Relaxed structures: GeSi3O8

One point defect at a time was put into GeSi3O8: Si vacancy (site 2 of 2); Li interstitial. The perfect cell has 24 atoms. Its lattice was held, and the atoms relaxed.

A neutral Si vacancy (site 2 of 2) in GeSi3O8 (C2), 24-atom cell, spin-polarized, relaxed in PBEsol (Quantum ESPRESSO):
23
Lattice="0 7.09 0 7.0959 0 0.0168 3.5313 3.545 -6.9811" pbc="T T T"
O 5.468 9.772 -6.614
O 9.559 6.859 -6.411
O 7.216 7.81 -5.777
O 4.069 4.701 -5.701
Si 5.135 3.55 -5.27
Si 8.626 7.28 -5.145
O 6.47 4.219 -4.626
O 8.314 6.018 -4.186
O 2.212 8.414 -4.206
O 4.455 2.676 -4.095
Si 7.28 5.015 -3.463
Si 3.459 1.733 -3.251
O 4.269 7.467 -2.82
O 8.243 3.881 -2.702
O 6.284 5.801 -2.463
O 3.081 4.583 -1.857
O 3.163 2.421 -1.74
Si 5.385 6.948 -1.746
O 6.331 1.113 -1.31
O 1.32 3.073 -0.752
O 4.671 6.326 -0.422
Ge 3.285 5.247 -0.194
Ge 7.083 2.079 -0.074

A neutral Li interstitial in GeSi3O8 (C2), 24-atom cell, relaxed in PBEsol (Quantum ESPRESSO):
25
Lattice="0 7.09 0 7.0959 0 0.0168 3.5313 3.545 -6.9811" pbc="T T T"
O 5.609 10.352 -6.679
O 9.157 6.882 -6.634
O 3.841 4.892 -5.537
O 7.327 8.436 -5.409
Si 4.796 3.598 -5.313
Si 8.362 7.151 -5.242
O 7.526 5.824 -4.785
O 3.911 9.413 -4.82
O 5.875 3.86 -4.079
O 2.215 7.553 -3.996
Si 3.453 8.505 -3.556
Li 7.001 2.185 -3.547
Si 7.001 4.932 -3.547
O 4.69 7.553 -3.116
O 8.126 3.86 -3.016
O 2.994 2.323 -2.292
O 6.476 5.824 -2.31
Si 5.64 7.151 -1.853
Si 2.11 3.598 -1.799
O 6.675 1.346 -1.686
O 3.065 4.892 -1.575
O 4.844 6.882 -0.461
O 1.297 3.262 -0.433
Ge 6.986 2.217 -0.061
Ge 3.484 5.762 -0.053
